Relaxed structures: PtMo3Te8

Biaxial strain was applied to PtMo3Te8 in the (010) plane. Positive strain is tensile. Indices refer to the conventional cell of the ordered crystal (Pmm2). The atoms and the rest of the lattice relaxed, so that the only stress is the imposed one.

PtMo3Te8 (Pmm2), -0.75% biaxial strain in the (010) plane, relaxed in rVV10:
{"group": "Pmm2", "cell": {"a": 3.584, "b": 14.219, "c": 6.277}, "sites": [["Mo", "1a", 0, 0, 0.6633], ["Mo", "1c", 0.5, 0, 0.1663], ["Mo", "1d", 0.5, 0.5, 0.7859], ["Pt", "1b", 0, 0.5, 0.3861], ["Te", "2g", 0, 0.1288, 0.3317], ["Te", "2g", 0, 0.3596, 0.6836], ["Te", "2h", 0.5, 0.1276, 0.8332], ["Te", "2h", 0.5, 0.3843, 0.1507]]}

PtMo3Te8 (Pmm2), +0.75% biaxial strain in the (010) plane, relaxed in rVV10:
{"group": "Pmm2", "cell": {"a": 3.638, "b": 14.037, "c": 6.371}, "sites": [["Mo", "1a", 0, 0, 0.6651], ["Mo", "1c", 0.5, 0, 0.1675], ["Mo", "1d", 0.5, 0.5, 0.7873], ["Pt", "1b", 0, 0.5, 0.3829], ["Te", "2g", 0, 0.129, 0.3331], ["Te", "2g", 0, 0.3603, 0.6821], ["Te", "2h", 0.5, 0.128, 0.8348], ["Te", "2h", 0.5, 0.3847, 0.1486]]}

PtMo3Te8 (Pmm2), +1.5% biaxial strain in the (010) plane, relaxed in rVV10:
{"group": "Pmm2", "cell": {"a": 3.665, "b": 13.95, "c": 6.419}, "sites": [["Mo", "1a", 0, 0, 0.6656], ["Mo", "1c", 0.5, 0, 0.1678], ["Mo", "1d", 0.5, 0.5, 0.7886], ["Pt", "1b", 0, 0.5, 0.3812], ["Te", "2g", 0, 0.1291, 0.3334], ["Te", "2g", 0, 0.3608, 0.6817], ["Te", "2h", 0.5, 0.1282, 0.8352], ["Te", "2h", 0.5, 0.3848, 0.1481]]}

PtMo3Te8 (Pmm2), +1.5% biaxial strain in the (010) plane, other dimensions held, relaxed in rVV10:
{"group": "Pmm2", "cell": {"a": 3.665, "b": 14.128, "c": 6.419}, "sites": [["Mo", "1a", 0, 0, 0.6655], ["Mo", "1c", 0.5, 0, 0.1673], ["Mo", "1d", 0.5, 0.5, 0.7886], ["Pt", "1b", 0, 0.5, 0.3818], ["Te", "2g", 0, 0.1275, 0.3333], ["Te", "2g", 0, 0.3621, 0.6819], ["Te", "2h", 0.5, 0.1268, 0.8348], ["Te", "2h", 0.5, 0.3861, 0.1483]]}
